Cubic Na10EuCd12 from first principles

The starting structure is that of Na10SrSn12 (I-43m), with Sr replaced by Eu, and Sn replaced by Cd.

VASP relaxed the atoms and the lattice in PBE+U, with PBE PAW potentials (Na_pv, Cd, Eu), a 520 eV cutoff, Gaussian smearing of 0.1 eV, U = 6 eV on Eu f and 3×3×3 k-points along the computed cell's own vectors. The spins are collinear and spin–orbit coupling is left out, so no moment has an orbital part. An atom's moment is the part within a sphere round it, so the atoms' moments needn't add up to the cell's.

Computing times, on virtual CPUs of a shared server
Method | k-points | Work | Runs | Total CPU time
PBE+U (VASP) | 3×3×3 | 1 cell of 23 atoms, relaxed | 2 | 60 min
A total includes any relaxation, mostly from another method's geometry, and further runs for band edges, spin states, other properties or references, whose cells and meshes can differ.

A machine-learned potential finds that the relaxed structure, once disturbed, distorts and gains about 35 meV per atom or more. The PBE+U formation energy is against the pure elements, each relaxed by the same method, and has no fitted corrections. In a test on known compounds, such values lay typically 0.05 eV per atom from measured enthalpies, and over 0.18 in one case of ten. It doesn't show whether the crystal is stable against other compounds.

The crystal is cubic (I-43m). Its 23-atom cell in fractional coordinates:
a, b, c = 9.766, 9.766, 9.766 Å; α, β, γ = 109.47°, 109.47°, 109.47°
Na 0.25 0.5 0.75
Na 0.3941 0.3941 0.3941
Na 0 0.6059 0
Na 0.6059 0 0
Na 0 0 0.6059
Na 0.75 0.5 0.25
Na 0.25 0.75 0.5
Na 0.75 0.25 0.5
Na 0.5 0.25 0.75
Na 0.5 0.75 0.25
Cd 0.6291 0.6291 0.8185
Cd 0 0.1895 0.3709
Cd 0.1895 0 0.3709
Cd 0.8105 0.1815 0.8105
Cd 0.1815 0.8105 0.8105
Cd 0.8185 0.6291 0.6291
Cd 0 0.3709 0.1895
Cd 0.3709 0 0.1895
Cd 0.6291 0.8185 0.6291
Cd 0.1895 0.3709 0
Cd 0.3709 0.1895 0
Cd 0.8105 0.8105 0.1815
Eu 0 0 0

Spin moments in μB, in the same order of atoms:
PBE+U: 0.00 0.00 0.00 0.00 0.00 0.00 0.00 0.00 0.00 0.00 0.00 0.00 0.00 0.00 0.00 0.00 0.00 0.00 0.00 0.00 0.00 0.00 6.76

Property | Method and value
Net spin moment of the 23-atom cell | PBE+U gives 7.15 μB
Formation energy | PBE+U gives −0.067 eV/atom
Volume | PBE+U gives 31.17 Å³ per atom

In PBE+U the state given has parallel spins, and no gap or one of under 0.1 eV. Its spins started with sizes of 7 μB on Eu. The crystal was relaxed from a start with parallel spins. No other order was tried, so the true one is left open. The relaxation kept the symmetry of the atoms and their starting spins. Any distortions of under 0.02 Å were then averaged out.